Relaxed structures: Ti2VN3

In Ti2VN3, one V atom in 5 was replaced by Fe or Co. All runs used one cell of 30 atoms, in which the atoms and the lattice relaxed.

Fe substituting for V in Ti2VN3 (I4/mmm), 1 in 5, spin-polarized, relaxed in r2SCAN (VASP):
{"group": "I4/m", "cell": {"a": 6.671, "c": 12.664}, "sites": [["Fe", "2a", 0, 0, 0], ["N", "2b", 0, 0, 0.5], ["N", "4e", 0, 0, 0.1705], ["N", "8h", 0.1042, 0.6992, 0], ["N", "16i", 0.1, 0.6997, 0.3324], ["Ti", "4e", 0, 0, 0.3398], ["Ti", "16i", 0.1002, 0.6996, 0.1606], ["V", "8h", 0.097, 0.6922, 0.5]]}

Fe substituting for V in Ti2VN3 (I4/mmm), 1 in 5, spin-polarized, relaxed in PBEsol (Quantum ESPRESSO):
{"group": "I4/m", "cell": {"a": 6.586, "c": 12.521}, "sites": [["Fe", "2a", 0, 0, 0], ["N", "2b", 0, 0, 0.5], ["N", "4e", 0, 0, 0.1691], ["N", "8h", 0.0948, 0.6911, 0], ["N", "16i", 0.0995, 0.7004, 0.3329], ["Ti", "4e", 0, 0, 0.3384], ["Ti", "16i", 0.1005, 0.7007, 0.1602], ["V", "8h", 0.106, 0.7108, 0.5]]}

Co substituting for V in Ti2VN3 (I4/mmm), 1 in 5, relaxed in r2SCAN (VASP):
{"group": "I4/m", "cell": {"a": 6.627, "c": 12.627}, "sites": [["Co", "2a", 0, 0, 0], ["N", "2b", 0, 0, 0.5], ["N", "4e", 0, 0, 0.1661], ["N", "8h", 0.0917, 0.6977, 0], ["N", "16i", 0.0991, 0.7008, 0.3326], ["Ti", "4e", 0, 0, 0.3394], ["Ti", "16i", 0.1011, 0.7002, 0.1593], ["V", "8h", 0.1082, 0.7129, 0.5]]}

Co substituting for V in Ti2VN3 (I4/mmm), 1 in 5, relaxed in PBEsol (Quantum ESPRESSO):
{"group": "I4/m", "cell": {"a": 6.579, "c": 12.502}, "sites": [["Co", "2a", 0, 0, 0], ["N", "2b", 0, 0, 0.5], ["N", "4e", 0, 0, 0.1666], ["N", "8h", 0.0921, 0.696, 0], ["N", "16i", 0.0993, 0.7008, 0.3332], ["Ti", "4e", 0, 0, 0.3392], ["Ti", "16i", 0.1003, 0.7007, 0.1604], ["V", "8h", 0.1095, 0.7129, 0.5]]}
